Orthorhombic ErCr6In6 from first principles

The starting structure is that of LuCo6Ge6 (P6/mmm), with Lu replaced by Er, Co replaced by Cr, and Ge replaced by In.

VASP relaxed the atoms and the lattice in PBE, with PBE PAW potentials (Cr_pv, In_d, Er_3), a 520 eV cutoff, Gaussian smearing of 0.1 eV and 6×6×3 k-points along the computed cell's own vectors. The spins are collinear and spin–orbit coupling is left out, so no moment has an orbital part. An atom's moment is the part within a sphere round it, so the atoms' moments needn't add up to the cell's. In a test, such moments on V to Ni lay typically 0.2 to 0.4 μB from measured ordered moments. In a test, a search of spin orders like the one below ended with antiparallel spins for three in four known antiferromagnets, and with parallel ones for seven in eight ferromagnets.

Computing times, on virtual CPUs of a shared server
Method | k-points | Work | Runs | Total CPU time
PBE (VASP) | 6×6×3 | 1 cell of 13 atoms, relaxed | 16 | 11 h
A total includes any relaxation, mostly from another method's geometry, and further runs for band edges, spin states, other properties or references, whose cells and meshes can differ.

A machine-learned potential finds that the relaxed structure, once disturbed, distorts and gains about 24 meV per atom or more. The 4f electrons of Er are frozen in the core, as in Er³⁺, so no computed moment includes theirs. By Hund's rules the free ion has 9 μB, from spin and orbit together, and a crystal's field can lower that. The PBE formation energy is against the pure elements, each relaxed by the same method, and has no fitted corrections. In a test on known compounds, such values lay typically 0.05 eV per atom from measured enthalpies, and over 0.18 in one case of ten.

Net spin moment of the 13-atom cell, without the 4f electrons of Er: PBE gives 0.00 μB
Formation energy: PBE gives 0.209 eV/atom
Volume: PBE gives 19.56 Å³ per atom

In PBE the state given has antiparallel spins that cancel, and no gap or one of under 0.1 eV. Its spins started with sizes of 3 μB on Cr. The crystal was first relaxed from a start with parallel spins, and two other patterns of signs were then tried at that geometry. The lower lay 15 meV per atom of Cr below the first state, so it was relaxed in its turn and is the one given. The first had no atom with a moment of 0.1 μB or more, with a net moment of 0.00 μB for this cell. An order that wasn't tried may lie lower. The relaxation kept the symmetry of the atoms and their starting spins. Any distortions of under 0.02 Å were then averaged out. The crystal started in the space group P6/mmm and ended in Cmmm. That change may belong to this one state at 0 K, and need not be seen in a sample.

As the formation energy is positive, the crystal is unstable against its elements in this method.

The crystal is orthorhombic (Cmmm). Its 13-atom cell in JSON:
{"lattice_angstrom": [[5.444, -0.2219, 0.0], [-2.9142, 5.0476, 0.0], [0.0, 0.0, 9.4779]], "species": ["Cr", "Cr", "Cr", "Cr", "Cr", "Cr", "In", "In", "In", "In", "In", "In", "Er"], "fractional": [[0.5, 0.5, 0.757], [0.5, 0.0, 0.757], [0.0, 0.5, 0.7492], [0.5, 0.5, 0.243], [0.5, 0.0, 0.243], [0.0, 0.5, 0.2508], [0.6649, 0.3324, 0.0], [0.3351, 0.6676, 0.0], [0.628, 0.314, 0.5], [0.372, 0.686, 0.5], [0.0, 0.0, 0.6674], [0.0, 0.0, 0.3326], [0.0, 0.0, 0.0]]}

Spin moments in μB, without the 4f electrons of Er, in the same order of atoms:
PBE: 3.00 3.00 −3.12 −3.00 −3.00 3.12 0.00 0.00 0.00 0.00 −0.04 0.04 0.00